Relaxed structures: LaRh2Zn5

Films of LaRh2Zn5 with (010) faces were cut to different thicknesses. Each has the bulk's composition, and bare surfaces. Indices refer to the conventional cell of the ordered crystal (Immm). The in-plane lattice was held at the bulk's, and all atoms relaxed.

LaRh2Zn5 (Immm), relaxed in PBEsol:
{"group": "Immm", "cell": {"a": 3.956, "b": 7.479, "c": 9.163}, "sites": [["La", "2a", 0, 0, 0], ["Rh", "4j", 0, 0.5, 0.2684], ["Zn", "2d", 0, 0.5, 0], ["Zn", "8l", 0, 0.1783, 0.346]]}

LaRh2Zn5 (Immm), relaxed in r2SCAN+D3(BJ):
{"group": "Immm", "cell": {"a": 3.973, "b": 7.439, "c": 9.202}, "sites": [["La", "2a", 0, 0, 0], ["Rh", "4j", 0, 0.5, 0.2665], ["Zn", "2d", 0, 0.5, 0], ["Zn", "8l", 0, 0.1781, 0.3467]]}

The (010) surface of LaRh2Zn5 (Immm), 3.7 Å film, relaxed in r2SCAN:
8
Lattice="4.0136 0 0 0 9.2825 0 0 0 15.6666" pbc="T T F"
Zn 2.007 1.501 6.563
Zn 2.007 7.782 6.563
Zn 0 0 7.833
Rh 0 2.521 7.833
La 2.007 4.641 7.833
Rh 0 6.762 7.833
Zn 2.007 1.501 9.104
Zn 2.007 7.782 9.104

The (010) surface of LaRh2Zn5 (Immm), 3.7 Å film, relaxed in PBEsol:
8
Lattice="3.9559 0 0 0 9.1631 0 0 0 15.6666" pbc="T T F"
Zn 1.978 1.472 6.56
Zn 1.978 7.691 6.56
Zn 0 0 7.833
Rh 0 2.526 7.833
La 1.978 4.582 7.833
Rh 0 6.637 7.833
Zn 1.978 1.472 9.106
Zn 1.978 7.691 9.106

The (010) surface of LaRh2Zn5 (Immm), 7.5 Å film, relaxed in r2SCAN:
16
Lattice="4.0136 0 0 0 9.2825 0 0 0 19.4062" pbc="T T F"
Zn 2.007 1.414 6.602
Zn 2.007 7.868 6.602
Zn 0 0 7.517
Rh 0 2.475 7.809
Rh 0 6.807 7.809
La 2.007 4.641 7.88
Zn 2.007 1.475 9.205
Zn 2.007 7.808 9.205
Zn 0 3.167 10.202
Zn 0 6.116 10.202
La 0 0 11.526
Rh 2.007 2.166 11.597
Rh 2.007 7.116 11.597
Zn 2.007 4.641 11.889
Zn 0 3.227 12.804
Zn 0 6.055 12.804

The (010) surface of LaRh2Zn5 (Immm), 7.5 Å film, relaxed in PBEsol:
16
Lattice="3.9559 0 0 0 9.1631 0 0 0 19.4062" pbc="T T F"
Zn 1.978 1.382 6.591
Zn 1.978 7.781 6.591
Zn 0 0 7.668
Rh 0 2.484 7.806
Rh 0 6.679 7.806
La 1.978 4.582 7.914
Zn 1.978 1.432 9.197
Zn 1.978 7.731 9.197
Zn 0 3.15 10.209
Zn 0 6.013 10.209
La 0 0 11.492
Rh 1.978 2.097 11.6
Rh 1.978 7.066 11.6
Zn 1.978 4.582 11.739
Zn 0 3.2 12.815
Zn 0 5.964 12.815

The (010) surface of LaRh2Zn5 (Immm), 11.2 Å film, relaxed in r2SCAN:
24
Lattice="4.0136 0 0 0 9.2825 0 0 0 23.1457" pbc="T T F"
Zn 2.007 1.477 6.584
Zn 2.007 7.806 6.584
Zn 0 0 7.448
Rh 0 2.459 7.82
La 2.007 4.641 7.833
Rh 0 6.823 7.82
Zn 2.007 1.461 9.187
Zn 2.007 7.821 9.187
Zn 0 3.19 10.222
Zn 0 6.092 10.222
La 0 0 11.573
Rh 2.007 2.186 11.573
Zn 2.007 4.641 11.573
Rh 2.007 7.096 11.573
Zn 0 3.19 12.924
Zn 0 6.092 12.924
Zn 2.007 1.461 13.959
Zn 2.007 7.821 13.959
Rh 0 2.459 15.326
La 2.007 4.641 15.313
Rh 0 6.823 15.326
Zn 0 0 15.698
Zn 2.007 1.477 16.562
Zn 2.007 7.806 16.562

The (010) surface of LaRh2Zn5 (Immm), 11.2 Å film, relaxed in PBEsol:
24
Lattice="3.9559 0 0 0 9.1631 0 0 0 23.1457" pbc="T T F"
Zn 1.978 1.446 6.571
Zn 1.978 7.717 6.571
Zn 0 0 7.6
Rh 0 2.469 7.813
Rh 0 6.694 7.813
La 1.978 4.582 7.867
Zn 1.978 1.426 9.18
Zn 1.978 7.737 9.18
Zn 0 3.164 10.225
Zn 0 5.999 10.225
La 0 0 11.573
Rh 1.978 2.125 11.573
Zn 1.978 4.582 11.573
Rh 1.978 7.038 11.573
Zn 0 3.164 12.921
Zn 0 5.999 12.921
Zn 1.978 1.426 13.966
Zn 1.978 7.737 13.966
Rh 0 2.469 15.332
La 1.978 4.582 15.279
Rh 0 6.694 15.332
Zn 0 0 15.546
Zn 1.978 1.446 16.575
Zn 1.978 7.717 16.575

The (010) surface of LaRh2Zn5 (Immm), 11.2 Å film, relaxed in r2SCAN+D3(BJ):
24
Lattice="3.9729 0 0 0 9.2011 0 0 0 23.1457" pbc="T T F"
Zn 1.986 1.441 6.58
Zn 1.986 7.76 6.58
Zn 0 0 7.567
Rh 0 2.461 7.821
La 1.986 4.601 7.835
Rh 0 6.74 7.821
Zn 1.986 1.432 9.188
Zn 1.986 7.769 9.188
Zn 0 3.179 10.225
Zn 0 6.022 10.225
La 0 0 11.573
Rh 1.986 2.151 11.573
Zn 1.986 4.601 11.573
Rh 1.986 7.05 11.573
Zn 0 3.179 12.921
Zn 0 6.022 12.921
Zn 1.986 1.432 13.958
Zn 1.986 7.769 13.958
Rh 0 2.461 15.324
La 1.986 4.601 15.31
Rh 0 6.74 15.324
Zn 0 0 15.579
Zn 1.986 1.441 16.566
Zn 1.986 7.76 16.566
